Relaxed structures: Hg2SeTe

Superlattices of Hg2SeTe and Hg2SeS were built with (0001) interfaces. Each has n planes of Te and then n of S, and n was varied. Each stands free: its atoms and lattice relaxed, so the two kinds of layer share one in-plane lattice. The two pure crystals are given unstrained, in the same structure.

Hg4Se2TeS (P3m1), 2 + 2 superlattice, relaxed in PBE (VASP):
{"group": "P3m1", "cell": {"a": 4.454, "c": 29.189}, "sites": [["Hg", "1a", 0, 0, 0.1361], ["Hg", "1a", 0, 0, 0.3743], ["Hg", "1a", 0, 0, 0.6129], ["Hg", "1a", 0, 0, 0.875], ["Hg", "1c", "2/3", "1/3", 0.0128], ["Hg", "1c", "2/3", "1/3", 0.2505], ["Hg", "1c", "2/3", "1/3", 0.4886], ["Hg", "1c", "2/3", "1/3", 0.7512], ["S", "1a", 0, 0, 0.2253], ["S", "1a", 0, 0, 0.4638], ["Se", "1c", "2/3", "1/3", 0.1051], ["Se", "1c", "2/3", "1/3", 0.3438], ["Se", "1c", "2/3", "1/3", 0.5822], ["Se", "1c", "2/3", "1/3", 0.8436], ["Te", "1a", 0, 0, 0.7116], ["Te", "1a", 0, 0, 0.9732]]}
